Relaxed structures: Ba2AgSb

In Ba2AgSb, one Sb atom in 8 was replaced by Si, Se or Pb. All runs used one cell of 32 atoms, in which the atoms and the lattice relaxed.

Ba2AgSb (Fm-3m), relaxed in PBEsol (VASP):
{"group": "Fm-3m", "cell": {"a": 8.208}, "sites": [["Ag", "4b", 0, 0, 0.5], ["Ba", "8c", 0.25, 0.25, 0.25], ["Sb", "4a", 0, 0, 0]]}

Si substituting for Sb in Ba2AgSb (Fm-3m), 1 in 8, relaxed in PBEsol (VASP):
{"group": "Fm-3m", "cell": {"a": 16.343}, "sites": [["Ag", "8c", 0.25, 0.25, 0.25], ["Ag", "24e", 0, 0, 0.249], ["Ba", "32f", 0.1223, 0.1223, 0.1223], ["Ba", "32f", 0.1257, 0.1257, 0.3743], ["Sb", "4b", 0, 0, 0.5], ["Sb", "24d", 0, 0.25, 0.25], ["Si", "4a", 0, 0, 0]]}

Se substituting for Sb in Ba2AgSb (Fm-3m), 1 in 8, relaxed in PBEsol (VASP):
{"group": "Fm-3m", "cell": {"a": 16.352}, "sites": [["Ag", "8c", 0.25, 0.25, 0.25], ["Ag", "24e", 0, 0, 0.2525], ["Ba", "32f", 0.1233, 0.1233, 0.1233], ["Ba", "32f", 0.1256, 0.1256, 0.3744], ["Sb", "4b", 0, 0, 0.5], ["Sb", "24d", 0, 0.25, 0.25], ["Se", "4a", 0, 0, 0]]}

Pb substituting for Sb in Ba2AgSb (Fm-3m), 1 in 8, relaxed in PBEsol (VASP):
{"group": "Fm-3m", "cell": {"a": 16.422}, "sites": [["Ag", "8c", 0.25, 0.25, 0.25], ["Ag", "24e", 0, 0, 0.2427], ["Ba", "32f", 0.1247, 0.1247, 0.3753], ["Ba", "32f", 0.1264, 0.1264, 0.1264], ["Pb", "4a", 0, 0, 0], ["Sb", "4b", 0, 0, 0.5], ["Sb", "24d", 0, 0.25, 0.25]]}
